Relaxed structures: CdZnGa4O8

One point defect at a time was put into CdZnGa4O8: O vacancy (next to 1 Cd and 3 Ga); Zn-on-Ga antisite. The perfect cell has 28 atoms. Its lattice was held, and the atoms relaxed.

A neutral O vacancy (next to 1 Cd and 3 Ga) in CdZnGa4O8 (F-43m), 28-atom cell, relaxed in PBEsol (VASP):
27
Lattice="-4.2518 0 4.2518 -4.2518 0 -4.2518 0 -8.5036 0" pbc="T T T"
O -3.295 -3.287 -3.295
Ga -3.159 -5.302 -3.159
Ga -5.29 -3.252 -3.168
O -3.053 -7.276 -3.053
Zn -2.116 -2.139 -2.116
O -1.23 -7.3 -1.23
O -3.079 -5.409 -1.165
O -5.459 -3.105 -1.207
Ga -3.218 -7.394 -1.072
Ga -1.083 -5.326 -1.083
Ga -5.346 -1.098 -1.094
O -5.243 -7.572 -0.991
Ga -7.42 -3.252 -1.038
O -0.957 -3.306 -0.957
O -3.326 -0.96 -1.009
Cd -0.01 -0.035 -0.01
Cd -3.906 -3.912 0.346
O -3.303 -7.567 0.949
O -5.261 -0.96 0.926
Ga -5.324 -7.394 1.034
O -0.954 -5.239 0.951
Ga -3.245 -1.067 1.007
O -5.417 -5.409 1.173
O -1.288 -1.296 1.163
Zn -2.131 -6.369 2.121
O -3.089 -1.296 2.964
O -3.3 -5.239 3.298

A neutral Zn-on-Ga antisite in CdZnGa4O8 (F-43m), 28-atom cell, spin-polarized, relaxed in PBEsol (VASP):
28
Lattice="-4.2518 0 4.2518 -4.2518 0 -4.2518 0 -8.5036 0" pbc="T T T"
O -3.28 -3.281 -3.28
Ga -3.198 -5.321 -3.198
O -5.2 -5.196 -3.233
Ga -5.306 -3.188 -3.184
O -3.051 -7.306 -3.051
O -5.466 -1.207 -3.034
Zn -6.377 -6.374 -2.125
Zn -2.12 -2.127 -2.12
O -1.24 -7.333 -1.24
O -3.089 -5.488 -1.234
O -5.455 -3.027 -1.204
O -7.286 -1.207 -1.214
Ga -3.2 -7.448 -1.074
Zn -1.062 -5.306 -1.062
Ga -7.436 -3.188 -1.054
Ga -5.313 -1.066 -1.062
O -5.22 -7.558 -0.968
O -3.29 -0.966 -0.958
O -7.485 -5.196 -0.948
O -0.94 -3.229 -0.94
Cd -4.241 -4.25 0.011
Cd -0.013 0 -0.013
O -3.292 -7.54 0.96
O -5.21 -0.966 0.961
Ga -5.326 -7.448 1.052
Ga -3.186 -1.06 1.066
O -5.485 -5.488 1.163
O -3.033 -3.035 1.218
